Relaxed structures: La2RuPt3As4

One point defect at a time was put into La2RuPt3As4: As vacancy (site 2 of 3); La vacancy. The perfect cell has 30 atoms. Its lattice was held, and the atoms relaxed.

A neutral As vacancy (site 2 of 3) in La2RuPt3As4 (P-4m2), 30-atom cell, relaxed in r2SCAN:
{"group": "C222", "cell": {"a": 6.165, "b": 18.496, "c": 10.183}, "sites": [["As", "2c", 0, 0.5, 0.5], ["As", "4h", 0, 0.1582, 0.5], ["As", "4h", 0, 0.3345, 0.5], ["As", "4k", 0.25, 0.25, 0.8636], ["As", "8l", 0.2445, 0.0836, 0.1302], ["La", "4k", 0.25, 0.25, 0.2539], ["La", "8l", 0.2458, 0.082, 0.7451], ["Pt", "2b", 0, 0.5, 0], ["Pt", "4g", 0, 0.172, 0], ["Pt", "4k", 0.25, 0.25, 0.6145], ["Pt", "8l", 0.2431, 0.4178, 0.3695], ["Ru", "2a", 0, 0, 0], ["Ru", "4g", 0, 0.338, 0]]}

A neutral As vacancy (site 2 of 3) in La2RuPt3As4 (P-4m2), 30-atom cell, relaxed in PBEsol:
{"group": "C222", "cell": {"a": 6.088, "b": 18.265, "c": 10.189}, "sites": [["As", "2c", 0, 0.5, 0.5], ["As", "4h", 0, 0.1597, 0.5], ["As", "4h", 0, 0.3345, 0.5], ["As", "4k", 0.25, 0.25, 0.8652], ["As", "8l", 0.2476, 0.083, 0.1327], ["La", "4k", 0.25, 0.25, 0.2523], ["La", "8l", 0.2464, 0.0823, 0.7467], ["Pt", "2b", 0, 0.5, 0], ["Pt", "4g", 0, 0.1679, 0], ["Pt", "4k", 0.25, 0.25, 0.6202], ["Pt", "8l", 0.2473, 0.4185, 0.3713], ["Ru", "2a", 0, 0, 0], ["Ru", "4g", 0, 0.3357, 0]]}

A neutral La vacancy in La2RuPt3As4 (P-4m2), 30-atom cell, relaxed in r2SCAN:
29
Lattice="4.3595 -4.3595 0 8.7191 4.3595 0 0 0 10.183" pbc="T T T"
Pt 6.539 -2.18 0.023
Ru 4.36 0 0.008
Ru 8.737 -0.013 0.003
Ru 13.061 0.013 0.003
As 2.155 -0.024 1.378
As 6.564 0.024 1.378
As 10.899 0 1.373
La 4.342 -2.198 2.557
La 8.737 -2.162 2.557
Pt 10.899 0 3.833
Pt 6.488 -0.056 3.852
Pt 2.231 0.056 3.852
As 8.717 0.034 5.028
As 6.572 2.174 5.013
As 10.866 2.186 5.013
As 8.721 4.326 5.028
As 6.539 -2.18 5.142
As 4.36 0 5.15
Pt 4.319 -2.22 6.356
Pt 8.759 -2.139 6.356
Pt 8.719 2.18 6.391
La 2.176 -0.008 7.631
La 6.543 0.008 7.631
La 10.899 0 7.585
As 4.359 -2.197 8.847
As 8.72 -2.162 8.847
As 8.719 2.18 8.85
Pt 6.532 2.193 10.171
Pt 10.906 2.167 10.171

A neutral La vacancy in La2RuPt3As4 (P-4m2), 30-atom cell, relaxed in PBEsol:
29
Lattice="4.305 -4.305 0 8.61 4.305 0 0 0 10.1894" pbc="T T T"
Pt 6.458 -2.153 0.024
Ru 4.305 0 0.007
As 2.126 -0.025 1.375
As 6.484 0.025 1.375
As 10.763 0 1.375
La 4.29 -2.166 2.551
La 8.625 -2.139 2.551
Pt 6.406 -0.057 3.825
Pt 10.763 0 3.81
Pt 2.204 0.057 3.825
As 8.606 0.028 5.035
As 6.487 2.146 5.023
As 10.733 2.159 5.023
As 8.614 4.277 5.035
As 6.458 -2.153 5.15
As 4.305 0 5.153
Pt 4.265 -2.191 6.384
Pt 8.65 -2.114 6.384
Pt 8.61 2.153 6.41
La 2.149 -0.004 7.643
La 6.462 0.004 7.643
La 10.763 0 7.598
As 4.305 -2.163 8.852
As 8.61 -2.142 8.852
As 8.61 2.153 8.853
Ru 8.623 -0.012 10.186
Ru 12.902 0.012 10.186
Pt 10.765 2.139 10.183
Pt 6.455 2.166 10.183
